ZrTi3S8 (P1)

ZrTi3S8 was built from TiO2 (P21/c) by replacing O by S, then replacing 25% of the Ti by Zr in an ordered pattern.

Our DFT code relaxed the cell in r2SCAN, with our DFT code's soft PAW datasets, plane waves to 500 eV, Gaussian smearing of 0.02 eV. That geometry also served for the hybrid HSE06 (VASP). A copy was also relaxed with PBEsol (our DFT code).

Computing times, on virtual CPUs of a shared AMD EPYC server
Method | k-points | One run
r2SCAN (our DFT code) | 4×4×4 | 1.8 min on 1 CPU
PBEsol (our DFT code) | 4×4×4 | 61 s on 1 CPU
mBJ (VASP) | 4×4×4 | not given
HSE06 (VASP) | 3×2×2 | not given
One run is the wall time to compute the 12-atom cell from scratch, at fixed geometry with those k-points, plus any analysis of its bands, orbitals and charges, which differs between methods.

The formation energy's elemental references include the S8 molecule.

Property | r2SCAN | HSE06 | PBEsol
Band gap (eV) | 0.44 | 0.98 | 0.04
Formation energy (eV/atom) | −1.455 | n/a | −1.329
Volume per atom (Å³) | 18.64 | n/a | 17.86
Bulk modulus (GPa) | n/a | n/a | 79
Harmonic-mean electron mass (m_e) | 0.731 | n/a | n/a

In r2SCAN the gap is indirect; the valence edge is mainly S p; the conduction edge is mainly Ti d. The tight-binding model GFN1-xTB disagrees on the bulk modulus, giving 53 GPa.

At 0 K, r2SCAN finds no imaginary vibration at the zone centre. Its r2SCAN energy of mixing from TiS2 and ZrS2 in the P21/c structure is +14 meV/atom.

The crystal is triclinic (P1). Its primitive cell in POSCAR format:
ZrTi3S8
1.0
5.9684 0.0084 0.0249
0.0085 6.1135 -0.0046
-1.0445 -0.0062 6.127
S Zr Ti
8 1 3
Direct
0.069 0.7274 0.5146
0.9215 0.2721 0.4943
0.9268 0.2393 0.9792
0.0647 0.756 0.0038
0.4291 0.1554 0.6733
0.5881 0.8451 0.3396
0.5735 0.6589 0.8384
0.4302 0.3579 0.1602
0.2056 0.0608 0.2919
0.7866 0.9324 0.7081
0.7895 0.5615 0.2045
0.2154 0.433 0.7919